Relaxed structures: CaPtSi

In CaPtSi, one Si atom in 16 was replaced by Ga or Sn. All runs used one cell of 48 atoms, in which the atoms and the lattice relaxed.

CaPtSi (P213), relaxed in r2SCAN+SOC:
{"group": "P2_13", "cell": {"a": 6.338}, "sites": [["Ca", "4a", 0.1265, 0.8735, 0.3735], ["Pt", "4a", 0.0794, 0.4206, 0.5794], ["Si", "4a", 0.1669, 0.6669, 0.8331]]}

CaPtSi (P213), relaxed in HSE03:
{"group": "P2_13", "cell": {"a": 6.353}, "sites": [["Ca", "4a", 0.1256, 0.8744, 0.3744], ["Pt", "4a", 0.0807, 0.4193, 0.5807], ["Si", "4a", 0.1665, 0.6665, 0.8335]]}

Ga substituting for Si in CaPtSi (P213), 1 in 16, relaxed in r2SCAN:
{"group": "R3", "cell": {"a": 17.96, "c": 11.019}, "sites": [["Ca", "3a", 0, 0, 0.1175], ["Ca", "9b", 0.0007, 0.625, 0.6256], ["Ca", "9b", 0.0021, 0.1274, 0.6266], ["Ca", "9b", 0.0412, 0.2093, 0.9583], ["Ca", "9b", 0.1667, 0.8331, 0.4575], ["Ca", "9b", 0.1687, 0.4597, 0.9601], ["Ga", "3a", 0, 0, 0.4173], ["Pt", "3a", 0, 0, 0.8288], ["Pt", "9b", 0.0266, 0.3034, 0.7234], ["Pt", "9b", 0.027, 0.803, 0.7245], ["Pt", "9b", 0.0329, 0.8861, 0.3898], ["Pt", "9b", 0.1665, 0.3336, 0.1624], ["Pt", "9b", 0.193, 0.1365, 0.0559], ["Si", "9b", 0.0554, 0.3612, 0.1947], ["Si", "9b", 0.0561, 0.8616, 0.1926], ["Si", "9b", 0.1382, 0.6946, 0.1963], ["Si", "9b", 0.1391, 0.1109, 0.8604], ["Si", "9b", 0.1667, 0.3339, 0.7506]]}

Ga substituting for Si in CaPtSi (P213), 1 in 16, relaxed in PBEsol:
{"group": "R3", "cell": {"a": 17.869, "c": 10.959}, "sites": [["Ca", "3a", 0, 0, 0.1176], ["Ca", "9b", 0.0014, 0.1271, 0.6263], ["Ca", "9b", 0.0415, 0.2089, 0.9579], ["Ca", "9b", 0.0421, 0.7087, 0.9585], ["Ca", "9b", 0.1667, 0.8331, 0.4588], ["Ca", "9b", 0.168, 0.4593, 0.9597], ["Ga", "3a", 0, 0, 0.4182], ["Pt", "3a", 0, 0, 0.8273], ["Pt", "9b", 0.0261, 0.3026, 0.7239], ["Pt", "9b", 0.0267, 0.8022, 0.725], ["Pt", "9b", 0.0338, 0.8866, 0.3905], ["Pt", "9b", 0.1664, 0.3334, 0.1611], ["Pt", "9b", 0.1926, 0.1356, 0.0563], ["Si", "9b", 0.0561, 0.3623, 0.1941], ["Si", "9b", 0.0566, 0.8629, 0.1921], ["Si", "9b", 0.1371, 0.6942, 0.196], ["Si", "9b", 0.1396, 0.1103, 0.8598], ["Si", "9b", 0.1667, 0.334, 0.7525]]}

Ga substituting for Si in CaPtSi (P213), 1 in 16, relaxed in r2SCAN+SOC:
{"group": "R3", "cell": {"a": 17.944, "c": 11.007}, "sites": [["Ca", "3a", 0, 0, 0.1173], ["Ca", "9b", 0.001, 0.6252, 0.6258], ["Ca", "9b", 0.0025, 0.1275, 0.6267], ["Ca", "9b", 0.041, 0.2094, 0.9585], ["Ca", "9b", 0.1667, 0.8331, 0.4569], ["Ca", "9b", 0.1691, 0.4599, 0.9602], ["Ga", "3a", 0, 0, 0.4167], ["Pt", "3a", 0, 0, 0.8286], ["Pt", "9b", 0.0266, 0.3033, 0.7236], ["Pt", "9b", 0.0269, 0.8028, 0.7245], ["Pt", "9b", 0.0329, 0.8862, 0.3899], ["Pt", "9b", 0.1664, 0.3336, 0.1622], ["Pt", "9b", 0.193, 0.1364, 0.0559], ["Si", "9b", 0.0552, 0.3608, 0.1949], ["Si", "9b", 0.0559, 0.8611, 0.1928], ["Si", "9b", 0.1386, 0.6948, 0.1965], ["Si", "9b", 0.1389, 0.111, 0.8606], ["Si", "9b", 0.1668, 0.3339, 0.75]]}

Ga substituting for Si in CaPtSi (P213), 1 in 16, relaxed in HSE03:
{"group": "R3", "cell": {"a": 17.988, "c": 11.041}, "sites": [["Ca", "3a", 0, 0, 0.1169], ["Ca", "9b", 0.0005, 0.6249, 0.6255], ["Ca", "9b", 0.0019, 0.1275, 0.6267], ["Ca", "9b", 0.0413, 0.2093, 0.9583], ["Ca", "9b", 0.1667, 0.8331, 0.4579], ["Ca", "9b", 0.1687, 0.4598, 0.9602], ["Ga", "3a", 0, 0, 0.4154], ["Pt", "3a", 0, 0, 0.83], ["Pt", "9b", 0.0269, 0.3042, 0.7231], ["Pt", "9b", 0.0274, 0.8038, 0.7242], ["Pt", "9b", 0.0322, 0.8853, 0.3893], ["Pt", "9b", 0.1664, 0.3336, 0.1636], ["Pt", "9b", 0.1935, 0.1373, 0.0554], ["Si", "9b", 0.0551, 0.3605, 0.195], ["Si", "9b", 0.0559, 0.8612, 0.1926], ["Si", "9b", 0.1387, 0.6949, 0.1968], ["Si", "9b", 0.1387, 0.1112, 0.8609], ["Si", "9b", 0.1666, 0.3339, 0.7498]]}

Ga substituting for Si in CaPtSi (P213), 1 in 16, relaxed in HSE06:
{"group": "R3", "cell": {"a": 17.978, "c": 11.036}, "sites": [["Ca", "3a", 0, 0, 0.1171], ["Ca", "9b", 0.0005, 0.6249, 0.6254], ["Ca", "9b", 0.0019, 0.1274, 0.6267], ["Ca", "9b", 0.0413, 0.2093, 0.9583], ["Ca", "9b", 0.1667, 0.833, 0.4579], ["Ca", "9b", 0.1687, 0.4598, 0.9602], ["Ga", "3a", 0, 0, 0.4152], ["Pt", "3a", 0, 0, 0.83], ["Pt", "9b", 0.0268, 0.3041, 0.7231], ["Pt", "9b", 0.0274, 0.8038, 0.7242], ["Pt", "9b", 0.0323, 0.8854, 0.3893], ["Pt", "9b", 0.1665, 0.3336, 0.1635], ["Pt", "9b", 0.1935, 0.1373, 0.0555], ["Si", "9b", 0.055, 0.3603, 0.1951], ["Si", "9b", 0.0558, 0.861, 0.1927], ["Si", "9b", 0.1387, 0.1113, 0.861], ["Si", "9b", 0.1388, 0.6949, 0.1968], ["Si", "9b", 0.1666, 0.3338, 0.7495]]}

Sn substituting for Si in CaPtSi (P213), 1 in 16, relaxed in r2SCAN:
{"group": "R3", "cell": {"a": 18.022, "c": 11.047}, "sites": [["Ca", "3a", 0, 0, 0.1134], ["Ca", "9b", 0.0001, 0.6238, 0.6267], ["Ca", "9b", 0.0028, 0.1293, 0.6313], ["Ca", "9b", 0.0411, 0.2095, 0.958], ["Ca", "9b", 0.1666, 0.4589, 0.9588], ["Ca", "9b", 0.1674, 0.8321, 0.4592], ["Pt", "3a", 0, 0, 0.8298], ["Pt", "9b", 0.0269, 0.8031, 0.7248], ["Pt", "9b", 0.0269, 0.3033, 0.7241], ["Pt", "9b", 0.0347, 0.8802, 0.3861], ["Pt", "9b", 0.1658, 0.3353, 0.1609], ["Pt", "9b", 0.1938, 0.1367, 0.0553], ["Si", "9b", 0.0548, 0.3621, 0.195], ["Si", "9b", 0.0572, 0.8599, 0.1879], ["Si", "9b", 0.1369, 0.695, 0.1975], ["Si", "9b", 0.1383, 0.1111, 0.8612], ["Si", "9b", 0.1667, 0.8332, 0.7512], ["Sn", "3a", 0, 0, 0.4229]]}

Sn substituting for Si in CaPtSi (P213), 1 in 16, relaxed in PBEsol:
{"group": "R3", "cell": {"a": 17.927, "c": 10.989}, "sites": [["Ca", "3a", 0, 0, 0.1134], ["Ca", "9b", 0.0024, 0.1293, 0.6309], ["Ca", "9b", 0.0415, 0.2092, 0.9574], ["Ca", "9b", 0.0433, 0.7092, 0.9598], ["Ca", "9b", 0.1658, 0.4585, 0.9583], ["Ca", "9b", 0.1675, 0.832, 0.4607], ["Pt", "3a", 0, 0, 0.8279], ["Pt", "9b", 0.0265, 0.3026, 0.7245], ["Pt", "9b", 0.0266, 0.8023, 0.7255], ["Pt", "9b", 0.0357, 0.8806, 0.3866], ["Pt", "9b", 0.1658, 0.3352, 0.1597], ["Pt", "9b", 0.1932, 0.1357, 0.0557], ["Si", "9b", 0.0554, 0.3634, 0.1944], ["Si", "9b", 0.0577, 0.8612, 0.1871], ["Si", "9b", 0.1359, 0.6945, 0.1973], ["Si", "9b", 0.1389, 0.1105, 0.8605], ["Si", "9b", 0.1667, 0.3336, 0.7532], ["Sn", "3a", 0, 0, 0.4235]]}

Sn substituting for Si in CaPtSi (P213), 1 in 16, relaxed in r2SCAN+SOC:
{"group": "R3", "cell": {"a": 18.004, "c": 11.034}, "sites": [["Ca", "3a", 0, 0, 0.1128], ["Ca", "9b", 0.0006, 0.6241, 0.6269], ["Ca", "9b", 0.0034, 0.1297, 0.6315], ["Ca", "9b", 0.0409, 0.2096, 0.9582], ["Ca", "9b", 0.167, 0.4591, 0.9589], ["Ca", "9b", 0.1675, 0.8321, 0.4585], ["Pt", "3a", 0, 0, 0.8297], ["Pt", "9b", 0.0267, 0.803, 0.7248], ["Pt", "9b", 0.0269, 0.3032, 0.7244], ["Pt", "9b", 0.0347, 0.8802, 0.3862], ["Pt", "9b", 0.1658, 0.3352, 0.1608], ["Pt", "9b", 0.1938, 0.1366, 0.0554], ["Si", "9b", 0.0546, 0.3619, 0.1953], ["Si", "9b", 0.0569, 0.8594, 0.1881], ["Si", "9b", 0.1372, 0.6951, 0.1975], ["Si", "9b", 0.1382, 0.1112, 0.8614], ["Si", "9b", 0.1667, 0.8332, 0.7506], ["Sn", "3a", 0, 0, 0.4224]]}

Sn substituting for Si in CaPtSi (P213), 1 in 16, relaxed in HSE03:
{"group": "R3", "cell": {"a": 18.054, "c": 11.061}, "sites": [["Ca", "3a", 0, 0, 0.1132], ["Ca", "9b", 0.0001, 0.6239, 0.6268], ["Ca", "9b", 0.0026, 0.1292, 0.6311], ["Ca", "9b", 0.0412, 0.2095, 0.9579], ["Ca", "9b", 0.1667, 0.4589, 0.9587], ["Ca", "9b", 0.1675, 0.8321, 0.4592], ["Pt", "3a", 0, 0, 0.8308], ["Pt", "9b", 0.0273, 0.804, 0.7246], ["Pt", "9b", 0.0274, 0.3042, 0.7237], ["Pt", "9b", 0.0338, 0.8797, 0.3857], ["Pt", "9b", 0.1659, 0.3354, 0.1623], ["Pt", "9b", 0.1942, 0.1376, 0.055], ["Si", "9b", 0.0545, 0.3616, 0.1952], ["Si", "9b", 0.057, 0.8592, 0.1882], ["Si", "9b", 0.1374, 0.6951, 0.1979], ["Si", "9b", 0.138, 0.1113, 0.8616], ["Si", "9b", 0.1667, 0.8332, 0.7504], ["Sn", "3a", 0, 0, 0.4216]]}

Sn substituting for Si in CaPtSi (P213), 1 in 16, relaxed in HSE06:
{"group": "R3", "cell": {"a": 18.045, "c": 11.053}, "sites": [["Ca", "3a", 0, 0, 0.1132], ["Ca", "9b", 0.0001, 0.6239, 0.6268], ["Ca", "9b", 0.0025, 0.1292, 0.631], ["Ca", "9b", 0.0412, 0.2095, 0.9579], ["Ca", "9b", 0.1667, 0.4589, 0.9587], ["Ca", "9b", 0.1674, 0.832, 0.4592], ["Pt", "3a", 0, 0, 0.8306], ["Pt", "9b", 0.0272, 0.8039, 0.7246], ["Pt", "9b", 0.0274, 0.3042, 0.7238], ["Pt", "9b", 0.0338, 0.8797, 0.3858], ["Pt", "9b", 0.1658, 0.3354, 0.1623], ["Pt", "9b", 0.1941, 0.1375, 0.055], ["Si", "9b", 0.0544, 0.3614, 0.1954], ["Si", "9b", 0.0569, 0.8589, 0.1884], ["Si", "9b", 0.1376, 0.6952, 0.1979], ["Si", "9b", 0.1379, 0.1113, 0.8616], ["Si", "9b", 0.1667, 0.8331, 0.75], ["Sn", "3a", 0, 0, 0.4211]]}
